Relaxed structures: LaRhGe

Films of LaRhGe with (001) faces were cut to different thicknesses. Each has the bulk's composition, and bare surfaces. Indices refer to the conventional cell of the ordered crystal (C2/m). The in-plane lattice was held at the bulk's, and all atoms relaxed.

LaRhGe (C2/m), relaxed in PBEsol:
{"group": "C2/m", "cell": {"a": 11.232, "b": 4.407, "c": 5.28, "beta": 100.86}, "sites": [["Ge", "4i", 0.096, 0.5, 0.8282], ["La", "4i", 0.1198, 0, 0.319], ["Rh", "4i", 0.1952, 0, 0.8519]]}

The (001) surface of LaRhGe (C2/m), 5.2 Å film, relaxed in r2SCAN:
6
Lattice="6.1708 0.0412 0 -1.6182 4.1247 0 0 0 16.3079" pbc="T T F"
La 2.042 0.801 6.601
Ge 5.13 2.013 7.25
Rh 3.352 3.695 7.444
Rh 3.102 1.217 8.864
Ge 1.324 2.899 9.058
La 4.413 4.111 9.707

The (001) surface of LaRhGe (C2/m), 5.2 Å film, relaxed in PBEsol:
6
Lattice="6.0325 -0.0002 0 -1.6095 4.1024 0 0 0 16.3079" pbc="T T F"
La 2.027 0.795 6.59
Ge 5.029 1.973 7.276
Rh 3.211 3.627 7.403
Rh 3.066 1.203 8.905
Ge 1.248 2.856 9.032
La 4.25 4.034 9.717

The (001) surface of LaRhGe (C2/m), 10.4 Å film, relaxed in r2SCAN:
12
Lattice="6.1708 0.0412 0 -1.6182 4.1247 0 0 0 21.4921" pbc="T T F"
La 2.062 0.809 6.591
Ge 5.179 2.032 7.097
Rh 3.39 3.71 7.414
Rh 3.286 1.289 8.881
Ge 1.501 2.969 9.056
La 0.054 0.021 9.76
La 2.799 1.098 11.732
Ge -0.267 2.275 12.436
Rh 4.119 3.996 12.611
Rh 4.014 1.575 14.078
Ge 2.226 3.253 14.395
La 0.79 0.31 14.901

The (001) surface of LaRhGe (C2/m), 10.4 Å film, relaxed in PBEsol:
12
Lattice="6.0325 -0.0002 0 -1.6095 4.1024 0 0 0 21.4921" pbc="T T F"
La 2.07 0.812 6.602
Ge 5.139 2.016 7.191
Rh 3.315 3.667 7.449
Rh 3.228 1.266 8.916
Ge 1.398 2.915 9.044
La 0.057 0.022 9.801
La 2.725 1.069 11.691
Ge -0.226 2.278 12.448
Rh 3.976 3.927 12.576
Rh 3.889 1.526 14.043
Ge 2.065 3.177 14.301
La 0.711 0.279 14.89

The (001) surface of LaRhGe (C2/m), 15.6 Å film, relaxed in r2SCAN:
18
Lattice="6.1708 0.0412 0 -1.6182 4.1247 0 0 0 26.6763" pbc="T T F"
La 2.022 0.793 6.556
Ge 5.089 1.997 7.062
Rh 3.29 3.67 7.344
Rh 3.23 1.267 8.879
Ge 1.452 2.949 9.023
La 4.545 4.163 9.723
La 2.842 1.115 11.707
Ge -0.183 2.308 12.361
Rh 4.21 4.031 12.579
Rh 4.146 1.627 14.097
Ge 2.368 3.309 14.316
La 0.961 0.377 14.969
La 3.811 1.495 16.954
Ge 0.733 2.667 17.654
Rh 0.573 0.225 17.797
Rh 5.066 1.988 19.332
Ge 3.267 3.661 19.614
La 1.781 0.699 20.12

The (001) surface of LaRhGe (C2/m), 15.6 Å film, relaxed in PBEsol:
18
Lattice="6.0325 -0.0002 0 -1.6095 4.1024 0 0 0 26.6763" pbc="T T F"
La 2.079 0.816 6.595
Ge 5.116 2.007 7.199
Rh 3.277 3.652 7.43
Rh 3.208 1.259 8.942
Ge 1.382 2.909 9.034
La 0.042 0.017 9.797
La 2.813 1.103 11.693
Ge -0.104 2.326 12.422
Rh 4.102 3.976 12.594
Rh 4.029 1.581 14.082
Ge 2.202 3.231 14.254
La 0.895 0.351 14.983
La 3.666 1.438 16.879
Ge 0.716 2.648 17.642
Rh 0.5 0.196 17.735
Rh 4.854 1.904 19.246
Ge 3.015 3.55 19.477
La 1.629 0.639 20.081

The (001) surface of LaRhGe (C2/m), 20.7 Å film, relaxed in r2SCAN:
24
Lattice="6.1708 0.0412 0 -1.6182 4.1247 0 0 0 31.8605" pbc="T T F"
La 1.974 0.774 6.529
Ge 5.037 1.976 7.035
Rh 3.235 3.649 7.319
Rh 3.179 1.247 8.857
Ge 1.399 2.929 8.998
La 4.498 4.144 9.694
La 2.803 1.1 11.675
Ge -0.233 2.288 12.338
Rh 4.166 4.014 12.548
Rh 4.103 1.61 14.08
Ge 2.33 3.294 14.281
La 0.926 0.363 14.95
La 3.828 1.502 16.91
Ge 0.805 2.696 17.58
Rh 0.651 0.255 17.781
Rh 5.14 2.017 19.312
Ge 3.369 3.701 19.523
La 1.95 0.765 20.186
La 4.808 1.886 22.167
Ge 1.736 3.061 22.862
Rh 1.575 0.618 23.003
Rh -0.1 2.341 24.542
Ge 4.269 4.055 24.826
La 2.78 1.091 25.332

The (001) surface of LaRhGe (C2/m), 20.7 Å film, relaxed in PBEsol:
24
Lattice="6.0325 -0.0002 0 -1.6095 4.1024 0 0 0 31.8605" pbc="T T F"
La 2.089 0.819 6.596
Ge 5.127 2.012 7.201
Rh 3.286 3.656 7.436
Rh 3.217 1.262 8.946
Ge 1.39 2.912 9.036
La 0.057 0.022 9.798
La 2.828 1.11 11.687
Ge -0.103 2.326 12.437
Rh 4.103 3.977 12.594
Rh 4.027 1.58 14.098
Ge 2.208 3.233 14.245
La 0.904 0.355 14.989
La 3.731 1.464 16.871
Ge 0.818 2.688 17.616
Rh 0.608 0.239 17.762
Rh 4.955 1.944 19.266
Ge 3.129 3.594 19.424
La 1.807 0.709 20.173
La 4.578 1.796 22.063
Ge 1.636 3.009 22.825
Rh 1.418 0.556 22.914
Rh -0.261 2.265 24.425
Ge 3.931 3.909 24.66
La 2.546 0.999 25.265
